Relaxed structures: SrLaGaO4

Films of SrLaGaO4 with (100) faces were cut to different thicknesses. Each has the bulk's composition, and bare surfaces. The in-plane lattice was held at the bulk's, and all atoms relaxed.

SrLaGaO4 (I4mm), relaxed in HSE06:
{"group": "I4mm", "cell": {"a": 3.845, "c": 12.533}, "sites": [["Ga", "2a", 0, 0, 0.9933], ["La", "2a", 0, 0, 0.6412], ["O", "2a", 0, 0, 0.1651], ["O", "2a", 0, 0, 0.8316], ["O", "4b", 0, 0.5, 0.0055], ["Sr", "2a", 0, 0, 0.3577]]}

The (100) surface of SrLaGaO4 (I4mm), 3.8 Å film, relaxed in HSE06:
14
Lattice="12.5329 0 0 0 3.8451 0 0 0 14.9196" pbc="T T F"
O 0.122 0 6.119
Sr 10.734 1.923 6.432
O 6.26 0 6.654
La 1.863 1.923 6.743
O 8.277 1.923 6.83
Ga 6.144 1.923 6.869
O 4.197 1.923 6.979
O 10.464 0 7.941
O 2.011 0 8.089
Ga 12.411 0 8.05
La 8.13 0 8.177
O 12.527 1.923 8.265
Sr 4.468 0 8.488
O 6.388 1.923 8.8

The (100) surface of SrLaGaO4 (I4mm), 3.8 Å film, relaxed in r2SCAN:
14
Lattice="12.5731 0 0 0 3.8492 0 0 0 14.9196" pbc="T T F"
O 0.111 0 6.111
Sr 10.766 1.925 6.425
O 6.283 0 6.666
La 1.873 1.925 6.719
O 8.302 1.925 6.839
Ga 6.168 1.925 6.874
O 4.216 1.925 6.972
O 10.503 0 7.948
Ga 12.454 0 8.046
O 2.016 0 8.081
La 8.16 0 8.2
O 12.57 1.925 8.253
Sr 4.48 0 8.495
O 6.398 1.925 8.809

The (100) surface of SrLaGaO4 (I4mm), 5.8 Å film, relaxed in HSE06:
21
Lattice="12.5329 0 0 0 3.8451 0 0 0 16.8393" pbc="T T F"
O 0.064 0 6.34
O 6.327 0 6.408
Ga 6.473 1.923 6.547
La 1.797 1.923 6.608
Sr 10.761 1.923 6.613
O 3.851 1.923 6.703
O 8.399 1.923 6.78
O 1.947 0 8.42
Sr 4.472 0 8.42
La 8.056 0 8.42
O 10.513 0 8.42
Ga 12.493 0 8.42
O 0.004 1.923 8.42
O 6.234 1.923 8.42
O 3.851 1.923 10.136
O 8.399 1.923 10.06
La 1.797 1.923 10.231
Sr 10.761 1.923 10.226
Ga 6.473 1.923 10.293
O 6.327 0 10.431
O 0.064 0 10.499

The (100) surface of SrLaGaO4 (I4mm), 5.8 Å film, relaxed in r2SCAN:
21
Lattice="12.5731 0 0 0 3.8492 0 0 0 16.8393" pbc="T T F"
O 0.067 0 6.343
O 6.334 0 6.418
Ga 6.473 1.925 6.543
La 1.816 1.925 6.6
Sr 10.792 1.925 6.612
O 3.886 1.925 6.7
O 8.413 1.925 6.771
O 1.964 0 8.42
Sr 4.495 0 8.42
La 8.077 0 8.42
O 10.553 0 8.42
Ga 12.539 0 8.42
O 0.01 1.925 8.42
O 6.247 1.925 8.42
O 3.886 1.925 10.14
O 8.413 1.925 10.068
La 1.816 1.925 10.239
Sr 10.792 1.925 10.227
Ga 6.473 1.925 10.297
O 6.334 0 10.421
O 0.067 0 10.496

The (100) surface of SrLaGaO4 (I4mm), 7.7 Å film, relaxed in HSE06:
28
Lattice="12.5329 0 0 0 3.8451 0 0 0 18.7589" pbc="T T F"
O 0.214 0 6.293
O 6.233 0 6.384
Ga 5.945 1.923 6.567
Sr 10.805 1.923 6.585
La 1.81 1.923 6.72
O 4.061 1.923 6.704
O 8.463 1.923 6.838
La 8.045 0 8.109
O 10.525 0 8.225
O 2.055 0 8.328
Ga 12.522 0 8.376
O 0.075 1.923 8.387
O 6.24 1.923 8.442
Sr 4.471 0 8.496
O 12.507 0 10.317
Sr 10.737 1.923 10.263
O 6.341 0 10.372
Ga 6.256 1.923 10.383
O 8.321 1.923 10.431
O 4.259 1.923 10.534
La 1.778 1.923 10.65
O 2.197 0 11.921
La 8.076 0 12.039
O 10.328 0 12.055
Sr 4.538 0 12.174
Ga 12.212 0 12.192
O 12.499 1.923 12.374
O 6.481 1.923 12.466

The (100) surface of SrLaGaO4 (I4mm), 7.7 Å film, relaxed in r2SCAN:
28
Lattice="12.5731 0 0 0 3.8492 0 0 0 18.7589" pbc="T T F"
O 0.205 0 6.275
O 6.264 0 6.439
Ga 6.041 1.925 6.596
Sr 10.8 1.925 6.568
La 1.846 1.925 6.695
O 4.116 1.925 6.719
O 8.405 1.925 6.832
La 8.059 0 8.177
O 10.539 0 8.194
O 2.071 0 8.311
Ga 12.55 0 8.329
O 0.068 1.925 8.348
Sr 4.502 0 8.484
O 6.26 1.925 8.496
O 12.546 0 10.263
Sr 10.789 1.925 10.275
O 6.355 0 10.411
Ga 6.264 1.925 10.43
O 8.357 1.925 10.448
La 1.772 1.925 10.582
O 4.252 1.925 10.565
O 2.118 0 11.927
O 10.403 0 12.04
La 8.133 0 12.064
Sr 4.513 0 12.191
Ga 12.328 0 12.163
O 12.55 1.925 12.32
O 6.491 1.925 12.484

The (100) surface of SrLaGaO4 (I4mm), 9.6 Å film, relaxed in HSE06:
35
Lattice="12.5329 0 0 0 3.8451 0 0 0 20.6786" pbc="T T F"
O 0.277 0 6.267
O 6.233 0 6.395
Ga 5.937 1.923 6.568
Sr 10.766 1.923 6.588
La 1.819 1.923 6.651
O 4.035 1.923 6.656
O 8.481 1.923 6.875
La 8.045 0 8.178
O 10.561 0 8.22
Ga 12.498 0 8.348
O 2.016 0 8.399
O 0.076 1.923 8.358
O 6.223 1.923 8.434
Sr 4.484 0 8.549
O 6.334 0 10.339
O 12.531 0 10.339
La 1.725 1.923 10.339
O 3.928 1.923 10.339
Ga 6.494 1.923 10.339
O 8.407 1.923 10.339
Sr 10.74 1.923 10.339
Sr 4.484 0 12.13
O 6.223 1.923 12.245
O 2.016 0 12.279
Ga 12.498 0 12.331
O 0.076 1.923 12.321
La 8.045 0 12.501
O 10.561 0 12.459
O 8.481 1.923 13.803
La 1.819 1.923 14.028
O 4.035 1.923 14.022
Ga 5.937 1.923 14.111
Sr 10.766 1.923 14.091
O 6.233 0 14.283
O 0.277 0 14.412

The (100) surface of SrLaGaO4 (I4mm), 9.6 Å film, relaxed in r2SCAN:
35
Lattice="12.5731 0 0 0 3.8492 0 0 0 20.6786" pbc="T T F"
O 0.256 0 6.272
O 6.25 0 6.404
La 1.833 1.925 6.642
Ga 5.975 1.925 6.565
Sr 10.799 1.925 6.586
O 4.06 1.925 6.66
O 8.492 1.925 6.868
La 8.071 0 8.199
O 10.594 0 8.239
Ga 12.537 0 8.35
O 2.026 0 8.393
O 0.074 1.925 8.358
O 6.241 1.925 8.435
Sr 4.503 0 8.535
O 0.006 0 10.339
O 6.351 0 10.339
La 1.744 1.925 10.339
O 3.96 1.925 10.339
Ga 6.492 1.925 10.339
O 8.421 1.925 10.339
Sr 10.777 1.925 10.339
Sr 4.503 0 12.144
O 6.241 1.925 12.244
O 2.026 0 12.286
Ga 12.537 0 12.329
O 0.074 1.925 12.321
O 10.594 0 12.44
La 8.071 0 12.479
O 8.492 1.925 13.81
La 1.833 1.925 14.036
O 4.06 1.925 14.018
Ga 5.975 1.925 14.114
Sr 10.799 1.925 14.093
O 6.25 0 14.275
O 0.256 0 14.406
